Relaxed structures: Sc3ZrO

One point defect at a time was put into Sc3ZrO: Sc vacancy; Zr vacancy. The perfect cell has 40 atoms. Its lattice was held, and the atoms relaxed.

Sc3ZrO (Pm-3m), relaxed in r2SCAN:
{"group": "Pm-3m", "cell": {"a": 4.52}, "sites": [["O", "1b", 0.5, 0.5, 0.5], ["Sc", "3c", 0, 0.5, 0.5], ["Zr", "1a", 0, 0, 0]]}

Sc3ZrO (Pm-3m), relaxed in PBEsol:
{"group": "Pm-3m", "cell": {"a": 4.462}, "sites": [["O", "1b", 0.5, 0.5, 0.5], ["Sc", "3c", 0, 0.5, 0.5], ["Zr", "1a", 0, 0, 0]]}

Sc3ZrO (Pm-3m), relaxed in r2SCAN+SOC:
{"group": "Pm-3m", "cell": {"a": 4.52}, "sites": [["O", "1b", 0.5, 0.5, 0.5], ["Sc", "3c", 0, 0.5, 0.5], ["Zr", "1a", 0, 0, 0]]}

A neutral Sc vacancy in Sc3ZrO (Pm-3m), 40-atom cell, relaxed in r2SCAN:
{"group": "P4/mmm", "cell": {"a": 9.041, "c": 9.041}, "sites": [["O", "2g", 0, 0, 0.268], ["O", "2h", 0.5, 0.5, 0.2493], ["O", "4i", 0, 0.5, 0.25], ["Sc", "1b", 0, 0, 0.5], ["Sc", "1c", 0.5, 0.5, 0], ["Sc", "1d", 0.5, 0.5, 0.5], ["Sc", "2e", 0, 0.5, 0.5], ["Sc", "2f", 0, 0.5, 0], ["Sc", "8s", 0, 0.2485, 0.2502], ["Sc", "8t", 0.2501, 0.5, 0.2473], ["Zr", "4j", 0.2487, 0.2487, 0], ["Zr", "4k", 0.2524, 0.2524, 0.5]]}

A neutral Sc vacancy in Sc3ZrO (Pm-3m), 40-atom cell, relaxed in PBEsol:
{"group": "P4/mmm", "cell": {"a": 8.924, "c": 8.924}, "sites": [["O", "2g", 0, 0, 0.2647], ["O", "2h", 0.5, 0.5, 0.251], ["O", "4i", 0, 0.5, 0.2497], ["Sc", "1b", 0, 0, 0.5], ["Sc", "1c", 0.5, 0.5, 0], ["Sc", "1d", 0.5, 0.5, 0.5], ["Sc", "2e", 0, 0.5, 0.5], ["Sc", "2f", 0, 0.5, 0], ["Sc", "8s", 0, 0.2479, 0.2479], ["Sc", "8t", 0.25, 0.5, 0.2479], ["Zr", "4j", 0.2509, 0.2509, 0], ["Zr", "4k", 0.251, 0.251, 0.5]]}

A neutral Sc vacancy in Sc3ZrO (Pm-3m), 40-atom cell, relaxed in r2SCAN+SOC:
{"group": "P4/mmm", "cell": {"a": 9.039, "c": 9.039}, "sites": [["O", "2g", 0, 0, 0.268], ["O", "2h", 0.5, 0.5, 0.2491], ["O", "4i", 0, 0.5, 0.25], ["Sc", "1b", 0, 0, 0.5], ["Sc", "1c", 0.5, 0.5, 0], ["Sc", "1d", 0.5, 0.5, 0.5], ["Sc", "2e", 0, 0.5, 0.5], ["Sc", "2f", 0, 0.5, 0], ["Sc", "8s", 0, 0.2486, 0.2504], ["Sc", "8t", 0.2502, 0.5, 0.2473], ["Zr", "4j", 0.2487, 0.2487, 0], ["Zr", "4k", 0.2525, 0.2525, 0.5]]}

A neutral Zr vacancy in Sc3ZrO (Pm-3m), 40-atom cell, relaxed in r2SCAN:
{"group": "Pm-3m", "cell": {"a": 9.041}, "sites": [["O", "8g", 0.2437, 0.2437, 0.2437], ["Sc", "12i", 0, 0.253, 0.253], ["Sc", "12j", 0.2496, 0.2496, 0.5], ["Zr", "1b", 0.5, 0.5, 0.5], ["Zr", "3c", 0, 0.5, 0.5], ["Zr", "3d", 0, 0, 0.5]]}

A neutral Zr vacancy in Sc3ZrO (Pm-3m), 40-atom cell, relaxed in PBEsol:
{"group": "Pm-3m", "cell": {"a": 8.924}, "sites": [["O", "8g", 0.245, 0.245, 0.245], ["Sc", "12i", 0, 0.2532, 0.2532], ["Sc", "12j", 0.2498, 0.2498, 0.5], ["Zr", "1b", 0.5, 0.5, 0.5], ["Zr", "3c", 0, 0.5, 0.5], ["Zr", "3d", 0, 0, 0.5]]}

A neutral Zr vacancy in Sc3ZrO (Pm-3m), 40-atom cell, relaxed in r2SCAN+SOC:
{"group": "Pm-3m", "cell": {"a": 9.039}, "sites": [["O", "8g", 0.2436, 0.2436, 0.2436], ["Sc", "12i", 0, 0.253, 0.253], ["Sc", "12j", 0.2495, 0.2495, 0.5], ["Zr", "1b", 0.5, 0.5, 0.5], ["Zr", "3c", 0, 0.5, 0.5], ["Zr", "3d", 0, 0, 0.5]]}
